Relaxed structures: FeCoB2

Films of FeCoB2 with (100) faces were cut to different thicknesses. Each has the bulk's composition, and bare surfaces. Indices refer to the conventional cell of the ordered crystal (Pmn21). The in-plane lattice was held at the bulk's, and all atoms relaxed.

The (100) surface of FeCoB2 (Pmn21), 4.5 Å film, spin-polarized, relaxed in PBE (Quantum ESPRESSO):
12
Lattice="5.3086 0 0 0 3.957 0 0 0 15.9892" pbc="T T F"
B 4.131 0.422 6.55
B 1.582 1.544 6.532
Fe 4.946 2.406 6.568
Co 2.258 3.536 6.551
Fe 0.34 0.51 7.995
Co 3.036 1.473 7.995
B 1.189 2.534 7.995
B 3.697 3.408 7.995
B 4.131 0.422 9.44
Fe 4.946 2.406 9.421
Co 2.258 3.536 9.438
B 1.582 1.544 9.458

The (100) surface of FeCoB2 (Pmn21), 6.0 Å film, spin-polarized, relaxed in PBE (Quantum ESPRESSO):
16
Lattice="5.3086 0 0 0 3.957 0 0 0 17.4838" pbc="T T F"
B 1.597 1.517 6.541
B 4.128 0.447 6.55
Fe 4.925 2.415 6.559
Co 2.263 3.521 6.569
Fe 0.353 0.512 7.961
Co 3.057 1.481 7.985
B 1.176 2.482 7.976
B 3.752 3.453 7.995
B 4.133 0.504 9.507
B 1.557 1.475 9.488
Fe 4.956 2.49 9.522
Co 2.251 3.46 9.499
Fe 0.383 0.436 10.925
Co 3.046 1.542 10.914
B 1.181 2.426 10.934
B 3.711 3.495 10.943

The (100) surface of FeCoB2 (Pmn21), 7.5 Å film, spin-polarized, relaxed in PBE (Quantum ESPRESSO):
20
Lattice="5.3086 0 0 0 3.957 0 0 0 18.9783" pbc="T T F"
B 4.104 0.446 6.549
B 1.615 1.524 6.543
Fe 4.919 2.413 6.554
Co 2.275 3.519 6.575
Fe 0.346 0.512 7.909
Co 3.048 1.478 8.011
B 1.173 2.491 7.979
B 3.751 3.441 8.006
B 4.163 0.455 9.489
B 1.501 1.514 9.489
Fe 4.965 2.476 9.489
Co 2.24 3.478 9.489
Co 3.048 1.478 10.967
B 1.173 2.491 10.999
B 3.751 3.441 10.972
Fe 0.346 0.512 11.07
B 4.104 0.446 12.429
B 1.615 1.524 12.435
Fe 4.919 2.413 12.424
Co 2.275 3.519 12.403

The (100) surface of FeCoB2 (Pmn21), 9.0 Å film, spin-polarized, relaxed in PBE (Quantum ESPRESSO):
24
Lattice="5.3086 0 0 0 3.957 0 0 0 20.4729" pbc="T T F"
B 4.094 0.442 6.546
B 1.61 1.529 6.535
Fe 4.921 2.409 6.564
Co 2.272 3.519 6.56
Fe 0.349 0.508 7.897
Co 3.04 1.475 8.006
B 1.19 2.491 7.982
B 3.733 3.444 8.008
Fe 4.959 2.479 9.444
B 4.16 0.466 9.488
B 1.502 1.504 9.497
Co 2.24 3.474 9.506
Fe 0.349 0.501 11.029
Co 3.069 1.496 10.967
B 1.148 2.445 10.984
B 3.806 3.482 10.976
B 4.118 0.512 12.491
B 1.575 1.466 12.464
Co 2.268 3.454 12.467
Fe 4.96 2.487 12.576
Fe 0.388 0.431 13.909
Co 3.036 1.541 13.913
B 1.215 2.421 13.927
B 3.698 3.507 13.938
